Relaxed structures: Ba2AlBiO6

In Ba2AlBiO6, every Bi atom was replaced by As, Nb or Ta. Each began in the structure of Ba2AlBiO6, and the atoms and the lattice relaxed within its symmetry.

Ba2AlBiO6 (Fm-3m), relaxed in LDA (GPAW):
{"group": "Fm-3m", "cell": {"a": 8.035}, "sites": [["Al", "4b", 0, 0, 0.5], ["Ba", "8c", 0.25, 0.25, 0.25], ["Bi", "4a", 0, 0, 0], ["O", "24e", 0, 0, 0.2595]]}

Ba2AlBiO6 (Fm-3m), relaxed in rSCAN (VASP):
{"group": "Fm-3m", "cell": {"a": 8.127}, "sites": [["Al", "4b", 0, 0, 0.5], ["Ba", "8c", 0.25, 0.25, 0.25], ["Bi", "4a", 0, 0, 0], ["O", "24e", 0, 0, 0.2605]]}

Ba2AlBiO6 (Fm-3m), relaxed in HSEsol (our DFT code):
{"group": "Fm-3m", "cell": {"a": 8.028}, "sites": [["Al", "4b", 0, 0, 0.5], ["Ba", "8c", 0.25, 0.25, 0.25], ["Bi", "4a", 0, 0, 0], ["O", "24e", 0, 0, 0.2585]]}

Ba2AlAsO6 (Fm-3m), relaxed in rSCAN (VASP):
{"group": "Fm-3m", "cell": {"a": 7.776}, "sites": [["Al", "4b", 0, 0, 0.5], ["As", "4a", 0, 0, 0], ["Ba", "8c", 0.25, 0.25, 0.25], ["O", "24e", 0, 0, 0.2436]]}

Ba2AlAsO6 (Fm-3m), relaxed in HSEsol (our DFT code):
{"group": "Fm-3m", "cell": {"a": 7.696}, "sites": [["Al", "4b", 0, 0, 0.5], ["As", "4a", 0, 0, 0], ["Ba", "8c", 0.25, 0.25, 0.25], ["O", "24e", 0, 0, 0.2425]]}

Ba2AlNbO6 (Fm-3m), relaxed in rSCAN (VASP):
{"group": "Fm-3m", "cell": {"a": 7.989}, "sites": [["Al", "4b", 0, 0, 0.5], ["Ba", "8c", 0.25, 0.25, 0.25], ["Nb", "4a", 0, 0, 0], ["O", "24e", 0, 0, 0.2541]]}

Ba2AlTaO6 (Fm-3m), relaxed in HSEsol (our DFT code):
{"group": "Fm-3m", "cell": {"a": 7.897}, "sites": [["Al", "4b", 0, 0, 0.5], ["Ba", "8c", 0.25, 0.25, 0.25], ["O", "24e", 0, 0, 0.2521], ["Ta", "4a", 0, 0, 0]]}

Ba2AlNbO6 (Fm-3m), held on the lattice of Ba2AlBiO6, relaxed in HSE06 (our DFT code):
{"group": "Fm-3m", "cell": {"a": 8.096}, "sites": [["Al", "4b", 0, 0, 0.5], ["Ba", "8c", 0.25, 0.25, 0.25], ["Nb", "4a", 0, 0, 0], ["O", "24e", 0, 0, 0.25]]}

Ba2AlNbO6 (Fm-3m), held on the lattice of Ba2AlBiO6, relaxed in PBEsol (our DFT code):
{"group": "Fm-3m", "cell": {"a": 8.104}, "sites": [["Al", "4b", 0, 0, 0.5], ["Ba", "8c", 0.25, 0.25, 0.25], ["Nb", "4a", 0, 0, 0], ["O", "24e", 0, 0, 0.2507]]}

Ba2AlNbO6 (Fm-3m), held on the lattice of Ba2AlBiO6, relaxed in r2SCAN (our DFT code):
{"group": "Fm-3m", "cell": {"a": 8.128}, "sites": [["Al", "4b", 0, 0, 0.5], ["Ba", "8c", 0.25, 0.25, 0.25], ["Nb", "4a", 0, 0, 0], ["O", "24e", 0, 0, 0.2508]]}

Ba2AlNbO6 (Fm-3m), held on the lattice of Ba2AlBiO6, relaxed in rSCAN (VASP):
{"group": "Fm-3m", "cell": {"a": 8.127}, "sites": [["Al", "4b", 0, 0, 0.5], ["Ba", "8c", 0.25, 0.25, 0.25], ["Nb", "4a", 0, 0, 0], ["O", "24e", 0, 0, 0.2527]]}

Ba2AlNbO6 (Fm-3m), held on the lattice of Ba2AlBiO6, relaxed in HSEsol (our DFT code):
{"group": "Fm-3m", "cell": {"a": 8.028}, "sites": [["Al", "4b", 0, 0, 0.5], ["Ba", "8c", 0.25, 0.25, 0.25], ["Nb", "4a", 0, 0, 0], ["O", "24e", 0, 0, 0.2504]]}
